Crystal record: Ba3NiRuO6 (C2/c)

The starting structure is that of Sr3CoRuO6 (C2/c), with Co replaced by Ni, and Sr replaced by Ba.

VASP relaxed the atoms and the lattice in PBE+U, with PBE PAW potentials (O, Ni_pv, Ru_pv, Ba_sv_GW), a 520 eV cutoff, Gaussian smearing of 0.05 eV, U = 6.2 eV on Ni d and 3×3×3 k-points along the computed cell's own vectors. r2SCAN was run once at that geometry, with no U, from the same starting spins. The spins are collinear and spin–orbit coupling is left out, so no moment has an orbital part. An atom's moment is the part within a sphere round it, so the atoms' moments needn't add up to the cell's. In a test, such moments on V to Ni lay typically 0.2 to 0.4 μB from measured ordered moments. In a test, a search of spin orders like the one below ended with antiparallel spins for three in four known antiferromagnets, and with parallel ones for seven in eight ferromagnets.

Computing times, on virtual CPUs of a shared Intel Xeon server
Method | k-points | Work | Runs | Total CPU time
PBE+U (VASP) | 3×3×3 | 1 cell of 22 atoms, relaxed | 6 | 6.3 h
r2SCAN (VASP) | 3×3×3 | 1 cell of 22 atoms, fixed geometry | 1 | 56 min
A total includes any relaxation, mostly from another method's geometry, and further runs for band edges, spin states, other properties or references, whose cells and meshes can differ.

The PBE+U formation energy is against the pure elements, each relaxed by the same method but with no U on Ni. It includes the fitted corrections of Wang et al. (2021) that the Materials Project uses: −0.687 eV for each O and −2.541 eV for each Ni. In a test on known compounds, such values lay typically 0.05 eV per atom from measured enthalpies, and over 0.18 in one case of ten. It doesn't show whether the crystal is stable against other compounds.

The crystal is monoclinic (C2/c). Its 22-atom cell in JSON:
{"lattice_angstrom": [[4.697, -5.0818, -0.0146], [4.697, 5.0818, -0.0146], [-0.3921, 0.0, 7.2269]], "species": ["O", "O", "O", "O", "O", "O", "O", "O", "O", "O", "O", "O", "Ni", "Ni", "Ru", "Ru", "Ba", "Ba", "Ba", "Ba", "Ba", "Ba"], "fractional": [[0.984, 0.6044, 0.2737], [0.2841, 0.4801, 0.0912], [0.0753, 0.7694, 0.9393], [0.4801, 0.2841, 0.5912], [0.6044, 0.984, 0.7737], [0.7694, 0.0753, 0.4393], [0.016, 0.3956, 0.7263], [0.7159, 0.5199, 0.9088], [0.9247, 0.2306, 0.0607], [0.5199, 0.7159, 0.4088], [0.3956, 0.016, 0.2263], [0.2306, 0.9247, 0.5607], [0.2653, 0.7347, 0.25], [0.7347, 0.2653, 0.75], [0.5, 0.0, 0.5], [0.0, 0.5, 0.0], [0.8848, 0.7478, 0.6047], [0.6132, 0.3868, 0.25], [0.2522, 0.1152, 0.8953], [0.3868, 0.6132, 0.75], [0.7478, 0.8848, 0.1047], [0.1152, 0.2522, 0.3953]]}

Spin moments in μB, in the same order of atoms:
PBE+U: 0.00 0.01 −0.13 0.01 0.00 −0.13 0.00 0.01 −0.13 0.01 0.00 −0.13 1.75 1.75 −1.37 −1.37 0.00 0.00 0.00 0.00 0.00 0.00
r2SCAN: 0.03 0.06 −0.12 0.06 0.03 −0.12 0.03 0.06 −0.12 0.06 0.03 −0.12 1.59 1.59 −1.44 −1.44 0.00 0.00 0.00 0.00 0.00 0.00

Property | Method and value
Net spin moment of the 22-atom cell | PBE+U gives 0.00 μB, r2SCAN gives 0.01 μB
Formation energy | PBE+U gives −2.304 eV/atom
Volume | PBE+U gives 15.68 Å³ per atom

In PBE+U the state given has antiparallel spins that cancel, and a gap at the computed k-points. Its spins started with sizes of 3 μB on Ni and 2 μB on Ru. The crystal was first relaxed from a start with parallel spins, and two other patterns of signs were then tried at that geometry. The lower lay 8 meV per atom of Ni or Ru below the first state, so it was relaxed in its turn and is the one given. The first had parallel spins, with a net moment of 8.00 μB for this cell. So small a difference leaves the true order open. The relaxation kept the symmetry of the atoms and their starting spins. Any distortions of under 0.02 Å were then averaged out.